Trigonal Rb2InScS4 from first principles

Rb2InScS4 was built from Rb2YScS4 (P-3m1) by replacing Y by In.

Our DFT code relaxed the cell in r2SCAN, with our DFT code's soft PAW datasets, plane waves to 500 eV, Gaussian smearing of 0.02 eV. That geometry also served for the hybrid HSE06 (VASP). A copy was also relaxed with PBEsol (our DFT code) and the machine-learned potential PET-MAD-S 1.6.

Computing times, on virtual CPUs of a shared AMD EPYC server
Method | k-points | One run
r2SCAN (our DFT code) | 7×7×2 | 22 s on 1 CPU
PBEsol (our DFT code) | 7×7×2 | 14 s on 1 CPU
SCAN+rVV10 (VASP) | 7×7×2 | not given
HSE06 (VASP) | 4×4×1 | not given
HISS (our DFT code) | 4×4×1 | 25 s on 1 CPU
HSE06+BSE (VASP) | 8×8×2 | not given
PET-MAD-S 1.6 | n/a | under 1 s on 1 CPU
One run is the wall time to compute the 8-atom cell from scratch, at fixed geometry with those k-points, plus any analysis of its bands, orbitals and charges, which differs between methods. The time of a method with +BSE in its name includes its semilocal bands and screening, but not the run whose gap it borrows.

The formation energy's elemental references include the S8 molecule.

The crystal is trigonal (P-3m1). Its primitive cell in POSCAR format:
Rb2InScS4
1.0
3.8851 0 0
-1.9425 3.3646 0
0 0 15.1975
S Sc Rb In
4 1 2 1
Direct
0.3333 0.6667 0.5907
0.6667 0.3333 0.4093
0.3333 0.6667 0.9059
0.6667 0.3333 0.0941
0 0 0.5
0.3333 0.6667 0.2518
0.6667 0.3333 0.7482
0 0 0

Rb has 6 S at 3.28 Å; Sc has 6 S at 2.63 Å; In has 6 S at 2.66 Å.

Property | Method and value
Band gap (eV) | r2SCAN gives 2.36, HSE06 gives 3.05, PBEsol gives 1.90
Formation energy (eV/atom) | r2SCAN gives −1.570, PBEsol gives −1.355, PET-MAD-S 1.6 gives −1.584
Volume per atom (Å³) | r2SCAN gives 24.83, PBEsol gives 24.09, PET-MAD-S 1.6 gives 24.85
Mean static permittivity | r2SCAN gives 12.5, PBEsol gives 13.6
Bulk modulus (GPa) | PBEsol gives 50, PET-MAD-S 1.6 gives 50
Harmonic-mean electron mass (m_e) | r2SCAN gives 0.960, PBEsol gives 0.883

In r2SCAN the gap is indirect; the valence edge is mainly S p; the conduction edge is mainly Sc d. Excitons were added by the Bethe-Salpeter equation (HSE06+BSE, in VASP), on r2SCAN bands moved rigidly to the gap of HSE06. The equation's k-mesh and limited bands can put its refractive index 5% off, or 10% near the absorption edge. HSE06's gap is often 1 to 3 eV too narrow in a wide-gap crystal, and about 1 eV in a thin film, which puts the excitons too low by as much, and an index up to 15% too high. In HSE06+BSE, the mean refractive index at 589 nm is 2.55.

At 0 K, r2SCAN finds no imaginary vibration at the zone centre.